Relaxed structures: ZnAs2

The crystal structure of ZnAs2 was changed from P-3m1 to I4122 or pyrite. The composition was held, and the atoms and the lattice relaxed within each structure's symmetry.

ZnAs2 (P-3m1), relaxed in r2SCAN (VASP):
{"group": "P-3m1", "cell": {"a": 3.677, "c": 4.83}, "sites": [["As", "2d", "1/3", "2/3", 0.3399], ["Zn", "1a", 0, 0, 0]]}

ZnAs2 (P-3m1), relaxed in PBEsol (GPAW):
{"group": "P-3m1", "cell": {"a": 3.651, "c": 4.78}, "sites": [["As", "2d", "1/3", "2/3", 0.3366], ["Zn", "1a", 0, 0, 0]]}

ZnAs2 (P-3m1), relaxed in LDA (VASP):
{"group": "P-3m1", "cell": {"a": 3.634, "c": 4.724}, "sites": [["As", "2d", "1/3", "2/3", 0.3342], ["Zn", "1a", 0, 0, 0]]}

ZnAs2 (P-3m1), relaxed in SCAN+rVV10 (VASP):
{"group": "P-3m1", "cell": {"a": 3.651, "c": 4.757}, "sites": [["As", "2d", "1/3", "2/3", 0.3368], ["Zn", "1a", 0, 0, 0]]}

ZnAs2 (I4122), relaxed in r2SCAN (VASP):
{"group": "I4_122", "cell": {"a": 7.649, "c": 4.401}, "sites": [["As", "8f", 0.0493, 0.25, 0.625], ["Zn", "4a", 0, 0, 0]]}

ZnAs2 (I4122), relaxed in LDA (VASP):
{"group": "I4_122", "cell": {"a": 7.502, "c": 4.324}, "sites": [["As", "8f", 0.0439, 0.25, 0.625], ["Zn", "4a", 0, 0, 0]]}

ZnAs2 (I4122), relaxed in SCAN+rVV10 (VASP):
{"group": "I4_122", "cell": {"a": 7.594, "c": 4.36}, "sites": [["As", "8f", 0.0475, 0.25, 0.625], ["Zn", "4a", 0, 0, 0]]}

ZnAs2 (Pa-3), relaxed in r2SCAN (VASP):
{"group": "Pa-3", "cell": {"a": 6.187}, "sites": [["As", "8c", 0.1105, 0.6105, 0.8895], ["Zn", "4a", 0, 0, 0]]}

ZnAs2 (Pa-3), relaxed in PBEsol (GPAW):
{"group": "Pa-3", "cell": {"a": 6.114}, "sites": [["As", "8c", 0.1142, 0.6142, 0.8858], ["Zn", "4a", 0, 0, 0]]}

ZnAs2 (Pa-3), relaxed in LDA (VASP):
{"group": "Pa-3", "cell": {"a": 6.067}, "sites": [["As", "8c", 0.1148, 0.6148, 0.8852], ["Zn", "4a", 0, 0, 0]]}

ZnAs2 (Pa-3), relaxed in SCAN+rVV10 (VASP):
{"group": "Pa-3", "cell": {"a": 6.121}, "sites": [["As", "8c", 0.1128, 0.6128, 0.8872], ["Zn", "4a", 0, 0, 0]]}
